Computed properties of Sn7SiC8 (P3m1)

This crystal was derived from Ge7SiC8 (P3m1; itself made from Ge by substitution) by replacing Ge by Sn.

How was it computed?
The geometry is from rev-vdW-DF2 (VASP, 520 eV cutoff) under symmetry constraints.

Computing times, on virtual CPUs of a shared server
Method | k-points | One run
rev-vdW-DF2 (VASP) | 12×12×1 | not given
rSCAN (GPAW) | 12×12×1 | 21 min on 8 CPUs
One run is the wall time to compute the 16-atom cell from scratch, at fixed geometry with those k-points, plus any analysis of its bands, orbitals and charges, which differs between methods.

A machine-learned potential finds that this structure, once disturbed, distorts and gains at least 306 meV per atom. The density of states is a broadened average over interpolated bands, and can be 20% or more from the value at the Fermi level itself. The orbitals' densities at the program's own Fermi level add up to more than the rev-vdW-DF2 density of states. Two such values in three are over 10% too low, and some by half. The formation energy's elemental references include diamond-cubic C.

What does the calculation predict?
Formation energy (eV/atom): rev-vdW-DF2 gives 1.002
Volume per atom (Å³): rev-vdW-DF2 gives 16.02
Density of states within 0.4 eV of E_F (states/eV per atom): rev-vdW-DF2 gives 0.19

It has no band gap in rev-vdW-DF2, and the states at the Fermi level are mainly Sn p and C p.

What is known of its stability?
In rev-vdW-DF2 it is unstable against its elements.

Where are the atoms?
The crystal is trigonal, P3m1 (No. 156), with a = 3.212 Å, c = 28.689 Å. Its sites are C 1a (0, 0, 0.2039), 1a (0, 0, 0.0759), 1b (1/3, 2/3, 0.1865), 1c (2/3, 1/3, 0.2884), 1a (0, 0, 0.7831), 1a (0, 0, 0.5660), 1b (1/3, 2/3, 0.6739), 1c (2/3, 1/3, 0.8005); Si 1a (0, 0, 0.2701); Sn 1a (0, 0, 0.4892), 1c (2/3, 1/3, 0.3680), 1b (1/3, 2/3, 0.1095), 1a (0, 0, 0.7067), 1a (0, 0, 0.9995), 1c (2/3, 1/3, 0.8799), 1b (1/3, 2/3, 0.5990).